Relaxed structures: TiC

In TiC, one Ti atom in 16 was replaced by Mn, Ta or W. All runs used one cell of 32 atoms, in which the atoms and the lattice relaxed.

W substituting for Ti in TiC (Fm-3m), 1 in 16, relaxed in PBEsol:
{"group": "Im-3m", "cell": {"a": 8.587}, "sites": [["C", "8c", 0.25, 0.25, 0.25], ["C", "12d", 0, 0.25, 0.5], ["C", "12e", 0, 0, 0.2492], ["Ti", "6b", 0, 0, 0.5], ["Ti", "24h", 0, 0.2506, 0.2506], ["W", "2a", 0, 0, 0]]}
